Relaxed structures from a DFT study of interstitial Cl in C (Fd-3m)

They can include metastable forms and reference structures, such as a clean host or a free molecule. Learned potentials proposed many of the starting structures, and made any amorphous part.

A periodic cell (C128Cl, net moment 1 μB), relaxed in DD-RSH-CAM:
129
Lattice="7.1195 -7.1195 0 7.1195 0 7.1195 0 -7.1195 7.1195" pbc="T T T"
Cl 6.726 -6.729 0.399
C 3.139 -2.237 1.33
C 4.846 -3.95 1.351
C 1.546 -0.48 1.391
C 6.49 -5.525 1.593
C 7.575 -8.414 2.187
C 3.975 -4.878 2.24
C 2.219 -3.109 2.22
C 5.709 -6.605 2.325
C 6.676 -7.529 3.108
C 8.471 -5.782 3.123
C 3.096 -3.998 3.12
C 6.685 -3.97 3.149
C 1.328 -2.214 3.103
C 4.896 -2.226 3.109
C 3.144 -0.441 3.131
C 4.846 -5.766 3.169
C 7.563 -10.234 4.004
C 9.339 -8.451 3.998
C 5.795 -8.448 3.995
C 3.996 -6.668 4.017
C 7.57 -6.665 4.005
C 2.219 -4.898 4.009
C 5.777 -4.882 4.021
C 3.996 -3.117 4.002
C 4.832 -0.468 4.825
C 6.681 -9.344 4.893
C 4.909 -7.562 4.89
C 8.453 -7.563 4.891
C 3.139 -5.788 4.882
C 6.681 -5.778 4.895
C 10.233 -5.786 4.892
C 1.328 -4.015 4.904
C 4.896 -4.009 4.893
C 8.46 -4.002 4.895
C 6.68 -2.259 4.859
C 3.093 -2.234 4.884
C 7.575 -12.05 5.824
C 5.795 -10.242 5.79
C 9.338 -10.24 5.786
C 4.034 -8.46 5.778
C 7.566 -8.455 5.783
C 11.087 -8.475 5.763
C 2.297 -6.672 5.751
C 5.796 -6.673 5.782
C 9.339 -6.675 5.781
C 4.018 -4.894 5.782
C 7.569 -4.894 5.783
C 5.773 -3.138 5.768
C 6.454 -0.729 6.39
C 1.544 -5.725 6.638
C 6.677 -11.13 6.709
C 4.909 -9.348 6.676
C 8.453 -9.347 6.675
C 3.167 -7.575 6.663
C 6.682 -7.564 6.673
C 10.221 -7.571 6.667
C 4.914 -5.783 6.672
C 8.457 -5.783 6.673
C 11.981 -5.79 6.674
C 3.144 -3.987 6.677
C 6.68 -4.007 6.667
C 10.234 -4.001 6.676
C 4.831 -2.294 6.65
C 8.464 -2.227 6.675
C 12.804 -8.58 7.485
C 9.432 -11.962 7.562
C 5.71 -11.914 7.631
C 3.996 -10.221 7.57
C 7.57 -10.233 7.572
C 11.112 -10.249 7.557
C 2.299 -8.487 7.566
C 5.796 -8.456 7.565
C 9.338 -8.457 7.563
C 4.037 -6.673 7.565
C 7.568 -6.674 7.564
C 11.098 -6.676 7.562
C 1.082 -6.599 7.638
C 5.796 -4.893 7.563
C 9.34 -4.891 7.565
C 7.568 -3.115 7.555
C 11.979 -7.564 8.449
C 6.673 -2.219 8.415
C 8.471 -11.115 8.456
C 6.681 -9.343 8.46
C 10.233 -9.346 8.452
C 4.914 -7.565 8.455
C 8.456 -7.564 8.454
C 3.176 -5.768 8.47
C 6.683 -5.784 8.454
C 10.223 -5.779 8.458
C 4.91 -3.999 8.452
C 8.453 -4.002 8.452
C 9.351 -10.23 9.347
C 12.914 -10.225 9.338
C 4.018 -8.455 9.344
C 7.569 -8.455 9.344
C 11.114 -8.454 9.344
C 5.796 -6.675 9.345
C 9.34 -6.673 9.346
C 7.566 -4.893 9.345
C 9.433 -13.795 9.394
C 7.568 -11.959 9.398
C 11.156 -12.004 9.353
C 5.777 -10.217 9.355
C 10.248 -11.121 10.236
C 8.46 -9.343 10.236
C 12.023 -9.337 10.228
C 6.68 -7.571 10.231
C 10.233 -7.561 10.237
C 4.91 -5.786 10.238
C 8.453 -5.786 10.236
C 6.68 -4.003 10.234
C 11.113 -13.8 11.108
C 9.352 -12.01 11.127
C 12.914 -12.019 11.133
C 7.563 -10.234 11.124
C 11.136 -10.233 11.125
C 5.773 -8.469 11.1
C 9.35 -8.454 11.124
C 7.568 -6.683 11.123
C 12.023 -11.129 12.02
C 10.248 -9.344 12.014
C 8.464 -7.563 12.011
C 6.673 -5.823 12.019
C 12.806 -13.871 12.779
C 7.564 -8.509 12.848
C 11.114 -12.013 12.903
C 9.35 -10.234 12.903

A periodic cell (C128Cl, charge -1), relaxed in DD-RSH-CAM:
129
Lattice="7.1195 -7.1195 0 7.1195 0 7.1195 0 -7.1195 7.1195" pbc="T T T"
C 6.705 -5.783 1.334
C 3.116 -2.227 1.342
C 1.345 -0.447 1.334
C 4.993 -3.895 1.415
C 7.57 -8.457 2.222
C 5.819 -6.666 2.217
C 2.22 -3.117 2.219
C 4.241 -4.623 2.493
C 6.688 -7.562 3.113
C 8.465 -5.782 3.118
C 6.714 -3.984 3.133
C 1.336 -2.226 3.113
C 4.909 -2.205 3.128
C 3.117 -0.445 3.116
C 4.992 -5.702 3.223
C 3.13 -3.963 3.153
C 7.557 -10.233 4.003
C 9.344 -8.455 4.005
C 5.78 -8.446 3.998
C 7.571 -6.671 4.008
C 4.01 -6.633 3.993
C 2.219 -4.898 4
C 4 -3.083 4.035
C 5.847 -4.875 4.067
C 6.67 -9.343 4.894
C 4.889 -7.554 4.883
C 8.457 -7.563 4.896
C 3.115 -5.775 4.89
C 6.689 -5.775 4.907
C 10.235 -5.791 4.897
C 1.337 -4.003 4.892
C 4.91 -3.989 4.913
C 8.463 -4.006 4.9
C 3.125 -2.222 4.894
C 6.688 -2.223 4.894
C 4.91 -0.457 4.875
C 7.57 -12.015 5.779
C 5.781 -10.239 5.79
C 9.345 -10.23 5.781
C 4.004 -8.455 5.781
C 7.557 -8.452 5.784
C 11.121 -8.483 5.754
C 2.23 -6.671 5.78
C 5.775 -6.671 5.779
C 9.339 -6.668 5.788
C 4.003 -4.886 5.784
C 7.537 -4.898 5.767
C 5.786 -3.114 5.785
C 10.249 -7.604 6.634
C 12.111 -5.864 6.565
C 8.377 -5.771 6.63
C 6.689 -11.124 6.675
C 4.888 -9.355 6.682
C 8.457 -9.34 6.674
C 3.117 -7.566 6.671
C 6.65 -7.569 6.669
C 1.345 -5.783 6.67
C 4.887 -5.781 6.671
C 3.116 -4.001 6.672
C 6.664 -4 6.671
C 10.222 -4.048 6.718
C 4.91 -2.242 6.66
C 8.463 -2.23 6.677
C 6.714 -0.462 6.654
C 11.359 -6.942 7.295
C 12.966 -8.514 7.545
C 9.128 -4.849 7.519
C 7.582 -13.798 7.558
C 5.819 -12.02 7.571
C 9.348 -12.011 7.563
C 4.009 -10.245 7.604
C 7.571 -10.229 7.566
C 11.123 -10.233 7.558
C 2.231 -8.457 7.566
C 5.774 -8.458 7.566
C 9.339 -8.449 7.569
C 4 -6.674 7.562
C 7.513 -6.684 7.552
C 5.77 -4.891 7.561
C 7.537 -3.095 7.569
C 10.236 -9.338 8.446
C 12.111 -7.671 8.373
C 8.376 -3.96 8.442
C 6.688 -2.236 8.445
C 8.465 -11.119 8.454
C 6.689 -9.329 8.461
C 4.887 -7.565 8.455
C 8.376 -7.606 8.465
C 3.116 -5.783 8.454
C 6.644 -5.783 8.454
C 9.585 -5.781 8.455
Cl 11.049 -5.783 8.454
C 4.888 -4.001 8.452
C 9.348 -13.794 9.345
C 7.582 -12.007 9.349
C 11.12 -12.01 9.345
C 9.35 -10.228 9.341
C 12.894 -10.227 9.342
C 4.004 -8.453 9.35
C 7.537 -8.471 9.338
C 11.129 -8.44 9.305
C 5.769 -6.675 9.346
C 5.847 -10.17 9.362
C 9.128 -6.717 9.388
C 7.513 -4.882 9.355
C 10.236 -11.119 10.236
C 8.464 -9.336 10.231
C 12.008 -9.331 10.225
C 6.664 -7.566 10.236
C 10.222 -7.517 10.189
C 4.887 -5.784 10.235
C 6.649 -3.998 10.239
C 8.376 -5.795 10.278
C 11.124 -13.799 11.123
C 9.35 -12.014 11.128
C 12.893 -12.014 11.129
C 7.59 -10.225 11.131
C 11.123 -10.23 11.126
C 5.786 -8.452 11.122
C 9.357 -8.44 11.11
C 7.537 -6.668 11.141
C 12.008 -11.13 12.025
C 10.237 -9.343 12.014
C 8.463 -7.559 12.006
C 6.688 -5.791 12
C 12.966 -13.811 12.841
C 11.129 -12.053 12.914
C 9.356 -10.246 12.916
C 7.59 -8.46 12.895

A periodic cell (C128Cl, net moment 1 μB), relaxed in HSE06:
129
Lattice="7.1195 -7.1195 0 7.1195 0 7.1195 0 -7.1195 7.1195" pbc="T T T"
C 6.701 -5.785 1.333
C 3.108 -2.224 1.343
C 1.339 -0.448 1.334
C 4.97 -3.905 1.402
C 7.565 -8.456 2.224
C 5.819 -6.673 2.218
C 2.209 -3.107 2.226
C 4.189 -4.634 2.483
C 6.683 -7.564 3.114
C 8.46 -5.785 3.117
C 6.703 -3.99 3.128
C 1.328 -2.222 3.117
C 4.901 -2.205 3.125
C 3.11 -0.446 3.116
C 4.969 -5.716 3.214
C 3.111 -3.948 3.17
C 7.549 -10.231 4.007
C 9.337 -8.454 4.006
C 5.776 -8.448 3.999
C 7.565 -6.673 4.007
C 4.003 -6.639 3.997
C 2.209 -4.892 4.011
C 3.997 -3.079 4.04
C 5.833 -4.875 4.059
C 6.663 -9.343 4.895
C 4.885 -7.557 4.885
C 8.449 -7.563 4.896
C 3.108 -5.776 4.894
C 6.682 -5.78 4.906
C 10.23 -5.793 4.893
C 1.328 -4.001 4.897
C 4.901 -3.993 4.913
C 8.46 -4.007 4.9
C 3.115 -2.224 4.894
C 6.686 -2.227 4.892
C 4.906 -0.46 4.869
C 11.122 -8.491 5.747
C 7.565 -12.013 5.781
C 5.776 -10.239 5.79
C 9.337 -10.231 5.784
C 4.001 -8.456 5.782
C 7.551 -8.453 5.784
C 2.225 -6.673 5.782
C 5.772 -6.673 5.78
C 9.335 -6.673 5.784
C 3.998 -4.89 5.787
C 7.539 -4.897 5.769
C 5.785 -3.119 5.781
C 12.111 -5.861 6.55
C 10.236 -7.622 6.616
C 8.38 -5.781 6.638
C 6.683 -11.123 6.675
C 4.885 -9.353 6.681
C 8.448 -9.342 6.674
C 3.113 -7.567 6.671
C 6.648 -7.569 6.67
C 1.339 -5.784 6.671
C 4.884 -5.785 6.672
C 3.11 -4.002 6.672
C 6.662 -4.003 6.672
C 10.223 -4.043 6.716
C 4.907 -2.25 6.659
C 8.461 -2.231 6.675
C 6.711 -0.465 6.653
C 11.344 -6.959 7.279
C 12.966 -8.522 7.54
C 9.134 -4.837 7.529
C 7.578 -13.8 7.557
C 5.817 -12.02 7.564
C 9.343 -12.013 7.562
C 4.003 -10.241 7.599
C 7.566 -10.23 7.565
C 11.119 -10.238 7.558
C 2.226 -8.456 7.565
C 5.771 -8.458 7.565
C 9.335 -8.455 7.565
C 3.995 -6.675 7.562
C 7.515 -6.683 7.555
C 5.765 -4.892 7.561
C 7.534 -3.094 7.566
C 10.23 -9.345 8.445
C 12.112 -7.689 8.376
Cl 11.072 -5.84 8.406
C 6.685 -2.238 8.448
C 8.459 -11.121 8.453
C 6.682 -9.332 8.458
C 4.884 -7.565 8.453
C 8.38 -7.6 8.457
C 3.111 -5.784 8.454
C 6.641 -5.783 8.455
C 9.603 -5.709 8.529
C 4.884 -4.003 8.454
C 8.365 -3.951 8.451
C 9.343 -13.795 9.344
C 7.578 -12.009 9.349
C 11.115 -12.012 9.344
C 9.345 -10.232 9.342
C 12.89 -10.228 9.343
C 3.998 -8.451 9.348
C 7.539 -8.469 9.341
C 11.124 -8.449 9.306
C 5.766 -6.676 9.346
C 5.833 -10.178 9.362
C 9.132 -6.709 9.4
C 7.507 -4.88 9.358
C 10.232 -11.122 10.236
C 8.461 -9.338 10.231
C 12.004 -9.335 10.227
C 6.662 -7.566 10.235
C 10.223 -7.521 10.194
C 4.884 -5.783 10.235
C 6.644 -3.997 10.241
C 8.365 -5.787 10.287
C 11.12 -13.799 11.119
C 9.345 -12.015 11.126
C 12.89 -12.014 11.129
C 7.583 -10.229 11.128
C 11.119 -10.232 11.126
C 5.784 -8.456 11.119
C 9.354 -8.442 11.111
C 7.534 -6.672 11.143
C 12.004 -11.13 12.023
C 10.234 -9.343 12.014
C 8.461 -7.563 12.007
C 6.685 -5.79 12
C 12.966 -13.817 12.835
C 11.124 -12.052 12.908
C 9.354 -10.246 12.914
C 7.587 -8.463 12.894

A periodic cell (C128Cl, net moment 1 μB), relaxed in DD-RSH-CAM:
129
Lattice="7.1195 -7.1195 0 7.1195 0 7.1195 0 -7.1195 7.1195" pbc="T T T"
C 6.702 -5.785 1.333
C 3.108 -2.224 1.343
C 1.34 -0.448 1.334
C 4.97 -3.905 1.403
C 7.565 -8.456 2.224
C 5.819 -6.673 2.218
C 2.209 -3.107 2.226
C 4.188 -4.635 2.483
C 6.683 -7.563 3.114
C 8.46 -5.785 3.117
C 6.703 -3.989 3.129
C 1.328 -2.222 3.117
C 4.901 -2.205 3.125
C 3.11 -0.446 3.116
C 4.97 -5.715 3.215
C 3.112 -3.948 3.17
C 7.549 -10.232 4.006
C 9.337 -8.454 4.006
C 5.776 -8.448 3.999
C 7.565 -6.673 4.007
C 4.003 -6.638 3.998
C 2.209 -4.893 4.011
C 3.996 -3.079 4.04
C 5.833 -4.876 4.059
C 6.663 -9.343 4.895
C 4.885 -7.557 4.885
C 8.45 -7.563 4.896
C 3.108 -5.776 4.895
C 6.683 -5.779 4.906
C 10.23 -5.793 4.893
C 1.328 -4.001 4.897
C 4.901 -3.993 4.913
C 8.46 -4.007 4.9
C 3.115 -2.224 4.894
C 6.685 -2.226 4.892
C 4.906 -0.459 4.869
C 11.121 -8.491 5.747
C 7.565 -12.014 5.781
C 5.776 -10.239 5.79
C 9.337 -10.231 5.784
C 4.001 -8.456 5.782
C 7.551 -8.453 5.784
C 2.225 -6.673 5.782
C 5.771 -6.673 5.78
C 9.335 -6.673 5.783
C 3.998 -4.89 5.787
C 7.539 -4.898 5.77
C 5.784 -3.119 5.782
C 10.236 -7.622 6.616
C 12.109 -5.862 6.551
C 8.38 -5.781 6.638
C 6.683 -11.124 6.675
C 4.885 -9.353 6.681
C 8.449 -9.342 6.674
C 3.113 -7.567 6.671
C 6.648 -7.569 6.669
C 1.339 -5.784 6.671
C 4.884 -5.785 6.673
C 3.11 -4.003 6.672
C 6.662 -4.003 6.672
C 10.224 -4.043 6.717
C 4.907 -2.25 6.659
C 8.461 -2.231 6.675
C 6.711 -0.465 6.653
C 11.34 -6.957 7.281
C 12.965 -8.522 7.541
C 9.134 -4.838 7.53
C 7.578 -13.8 7.557
C 5.817 -12.02 7.564
C 9.343 -12.013 7.562
C 4.003 -10.24 7.6
C 7.566 -10.23 7.565
C 11.119 -10.238 7.558
C 2.225 -8.456 7.565
C 5.771 -8.458 7.565
C 9.335 -8.455 7.565
C 3.995 -6.675 7.562
C 7.514 -6.683 7.554
C 5.765 -4.892 7.561
C 7.534 -3.095 7.567
C 10.229 -9.345 8.445
C 12.111 -7.688 8.376
Cl 11.074 -5.836 8.409
C 8.366 -3.952 8.45
C 6.685 -2.238 8.447
C 8.459 -11.121 8.453
C 6.683 -9.332 8.459
C 4.884 -7.565 8.453
C 8.38 -7.6 8.457
C 3.111 -5.784 8.454
C 6.641 -5.783 8.455
C 9.604 -5.711 8.526
C 4.884 -4.003 8.454
C 9.343 -13.795 9.344
C 7.578 -12.009 9.349
C 11.115 -12.013 9.344
C 9.344 -10.232 9.342
C 12.89 -10.228 9.343
C 3.998 -8.451 9.348
C 7.539 -8.469 9.34
C 11.124 -8.45 9.305
C 5.765 -6.676 9.346
C 5.833 -10.178 9.362
C 9.132 -6.709 9.398
C 7.506 -4.88 9.358
C 10.233 -11.122 10.236
C 8.461 -9.338 10.231
C 12.004 -9.335 10.227
C 6.662 -7.566 10.235
C 10.224 -7.521 10.194
C 4.884 -5.783 10.235
C 6.644 -3.997 10.241
C 8.366 -5.788 10.286
C 11.12 -13.799 11.119
C 9.345 -12.015 11.126
C 12.89 -12.015 11.129
C 7.582 -10.229 11.128
C 11.119 -10.232 11.126
C 5.784 -8.456 11.119
C 9.353 -8.442 11.111
C 7.534 -6.671 11.143
C 12.004 -11.13 12.023
C 10.234 -9.343 12.014
C 8.461 -7.562 12.007
C 6.685 -5.791 12
C 12.965 -13.816 12.836
C 11.124 -12.052 12.908
C 9.354 -10.246 12.915
C 7.586 -8.463 12.895
